Computed properties of Co2Ni (Pnma)

This crystal was built from Co2Pt (Pnma) by replacing Pt by Ni.

Structure relaxed by PBEsol in the program VASP. Also run on that structure: r2SCAN (VASP). Relaxed separately: the machine-learned potential SevenNet-0.

Computing times, on virtual CPUs of a shared Intel Xeon server
Method | k-points | One run
PBEsol (VASP) | 7×9×4 | not given
r2SCAN (VASP) | 7×9×4 | not given
SevenNet-0 | n/a | under 1 s on 1 CPU
PBEsol+DMFT (w2dynamics) | 10×8×6 | 16 min on 16 CPUs
One run is the wall time to compute the 12-atom cell from scratch, at fixed geometry with those k-points, plus any analysis of its bands, orbitals and charges, which differs between methods. DMFT's k-points and times are for primitive cells, which can have fewer atoms, and one run covers its bands and all the iterations of its loop.

The density of states is a broadened average over interpolated bands, and can be 20% or more from the value at the Fermi level itself. The spins were started parallel, and another order may lie lower. The k-mesh alone can make changes of about 3% in the density of states, so its trend here is hardly resolved.

The crystal is orthorhombic (Pnma). Its primitive cell in fractional coordinates:
a, b, c = 4.883, 3.468, 7.343 Å; α, β, γ = 90°, 90°, 90°
Co 0.6252 0.25 0.7465
Co 0.3748 0.75 0.2535
Co 0.8748 0.75 0.2465
Co 0.1252 0.25 0.7535
Co 0.6226 0.25 0.4164
Co 0.3774 0.75 0.5836
Co 0.8774 0.75 0.9164
Co 0.1226 0.25 0.0836
Ni 0.6242 0.25 0.0832
Ni 0.3758 0.75 0.9168
Ni 0.8758 0.75 0.5832
Ni 0.1242 0.25 0.4168

At 0 K, SevenNet-0 finds no imaginary vibration in a supercell of 48 atoms.

Property | Method and value
Formation energy (eV/atom) | PBEsol gives 0.004, SevenNet-0 gives 0.024
Spin moment per atom (μB) | PBEsol gives 1.29, r2SCAN gives 1.42
Volume per atom (Å³) | PBEsol gives 10.36, SevenNet-0 gives 10.89
Bulk modulus (GPa) | SevenNet-0 gives 162
Density of states within 0.4 eV of E_F (states/eV per atom) | PBEsol gives 1.10, r2SCAN gives 0.87

It has no band gap in PBEsol, and the states at the Fermi level are mainly Co d and Ni d. Dynamical mean-field theory (PBEsol+DMFT in w2dynamics; U = 7.3 eV and J = 0.88 eV on Co d; U = 8.5 eV and J = 0.93 eV on Ni d) describes the paramagnet at 600 K. Such results depend on U and J. The paramagnet is a Fermi liquid. It has a mass enhancement of 2.4 and unscreened d moments of up to 0.9 μB.

A sample of this composition has been made, with a cell that fits Fm-3m (Nesterov et al., 2022).